Mg6S3Se2Te (P3m1)

Mg6S3Se2Te was built from Cd6S3Se2Te (P3m1; itself made from CdSe by substitution) by replacing Cd by Mg.

Method
Structure relaxed by PBE in the program VASP. Also run on that structure: the hybrid HSE03 (VASP). Relaxed separately: the machine-learned potential PET-MAD-S 1.6.

Computing times, on virtual CPUs of a shared server
Method | k-points | One run
PBE (VASP) | 8×8×2 | 3.4 min on 1 CPU
HSE03 (VASP) | 4×4×1 | 4.3 min on 1 CPU
PET-MAD-S 1.6 | n/a | under 1 s on 1 CPU
One run is the wall time to compute the 12-atom cell from scratch, at fixed geometry with those k-points, plus any analysis of its bands, orbitals and charges, which differs between methods.

Spin-orbit coupling is left out of the properties listed below, though the crystal holds Te. The formation energy's elemental references include the S8 molecule.

Properties
Method | Band gap (eV) | Formation energy (eV/atom) | Volume per atom (Å³) | Bulk modulus (GPa)
PBE | 1.37 | −1.248 | 25.99 | n/a
HSE03 | 2.01 | n/a | n/a | n/a
PET-MAD-S 1.6 | n/a | −1.482 | 25.54 | 49

In PBE the gap is direct; the valence edge is mainly Te p; the conduction edge is mainly Mg s and S s. Local-orbital PBEsol in the program CP2K has no result, as it failed a test of convergence.

Stability
At 0 K, PET-MAD-S 1.6 finds no imaginary vibration in a supercell of 48 atoms.

Structure
data_Mg6S3Se2Te
_symmetry_space_group_name_H-M 'P3m1'
_symmetry_Int_Tables_number 156
_cell_length_a 4.207
_cell_length_b 4.207
_cell_length_c 20.346
_cell_angle_alpha 90
_cell_angle_beta 90
_cell_angle_gamma 120
loop_
_atom_site_label
_atom_site_fract_x
_atom_site_fract_y
_atom_site_fract_z
S1 0.3333 0.6667 0.8757
S2 0.3333 0.6667 0.5516
S3 0 0 0.0298
Se1 0 0 0.7149
Se2 0.3333 0.6667 0.1932
Mg1 0 0 0.8429
Mg2 0.3333 0.6667 0.6727
Mg3 0 0 0.5189
Mg4 0.3333 0.6667 0.3211
Mg5 0 0 0.1509
Mg6 0.3333 0.6667 0.9966
Te1 0 0 0.3801